Relaxed structures: Ta2TiC3

Biaxial strain was applied to Ta2TiC3 in the (010) plane. Positive strain is tensile. The atoms and the rest of the lattice relaxed, so that the only stress is the imposed one.

Ta2TiC3 (Immm), -0.5% biaxial strain in the (010) plane, relaxed in PBE (VASP):
{"group": "Immm", "cell": {"a": 3.12, "b": 4.444, "c": 9.359}, "sites": [["C", "2d", 0, 0.5, 0], ["C", "4j", 0, 0.5, 0.3359], ["Ta", "4i", 0, 0, 0.3348], ["Ti", "2a", 0, 0, 0]]}

Ta2TiC3 (Immm), -1% biaxial strain in the (010) plane, relaxed in PBE (VASP):
{"group": "Immm", "cell": {"a": 3.104, "b": 4.451, "c": 9.312}, "sites": [["C", "2d", 0, 0.5, 0], ["C", "4j", 0, 0.5, 0.3362], ["Ta", "4i", 0, 0, 0.3346], ["Ti", "2a", 0, 0, 0]]}

Ta2TiC3 (Immm), -1.5% biaxial strain in the (010) plane, relaxed in PBE (VASP):
{"group": "Immm", "cell": {"a": 3.089, "b": 4.459, "c": 9.265}, "sites": [["C", "2d", 0, 0.5, 0], ["C", "4j", 0, 0.5, 0.3365], ["Ta", "4i", 0, 0, 0.3344], ["Ti", "2a", 0, 0, 0]]}

Ta2TiC3 (Immm), -1.5% biaxial strain in the (010) plane, other dimensions held, relaxed in PBE (VASP):
{"group": "Immm", "cell": {"a": 3.089, "b": 4.437, "c": 9.265}, "sites": [["C", "2d", 0, 0.5, 0], ["C", "4j", 0, 0.5, 0.3365], ["Ta", "4i", 0, 0, 0.3345], ["Ti", "2a", 0, 0, 0]]}
